Relaxed structures: InGaPAs

One point defect at a time was put into InGaPAs: P vacancy; P-on-Ga antisite; Ga-on-In antisite. The perfect cell has 28 atoms. Its lattice was held, and the atoms relaxed.

A neutral P-on-Ga antisite in InGaPAs (R3m), 28-atom cell, relaxed in PBE (VASP):
{"group": "R3", "cell": {"a": 10.956, "c": 20.276}, "sites": [["As", "3a", 0, 0, 0.3526], ["As", "9b", 0.0509, 0.2487, 0.0166], ["As", "9b", 0.1414, 0.7097, 0.3541], ["Ga", "9b", 0.042, 0.2334, 0.6462], ["Ga", "9b", 0.1418, 0.709, 0.979], ["In", "3a", 0, 0, 0.4836], ["In", "9b", 0.0476, 0.2386, 0.1487], ["In", "9b", 0.1421, 0.7146, 0.4866], ["P", "3a", 0, 0, 0.8685], ["P", "3a", 0, 0, 0.9814], ["P", "9b", 0.0458, 0.2368, 0.5288], ["P", "9b", 0.144, 0.7134, 0.8613]]}

A neutral Ga-on-In antisite in InGaPAs (R3m), 28-atom cell, relaxed in PBE (VASP):
{"group": "R3", "cell": {"a": 10.956, "c": 20.276}, "sites": [["As", "3a", 0, 0, 0.0739], ["As", "9b", 0.0459, 0.2382, 0.7324], ["As", "9b", 0.1421, 0.7139, 0.0671], ["Ga", "3a", 0, 0, 0.2], ["Ga", "3a", 0, 0, 0.6932], ["Ga", "9b", 0.0465, 0.235, 0.3592], ["Ga", "9b", 0.145, 0.7145, 0.6952], ["In", "9b", 0.0506, 0.2412, 0.8647], ["In", "9b", 0.1415, 0.7161, 0.1993], ["P", "3a", 0, 0, 0.5757], ["P", "9b", 0.0445, 0.2252, 0.2407], ["P", "9b", 0.1458, 0.7165, 0.5771]]}
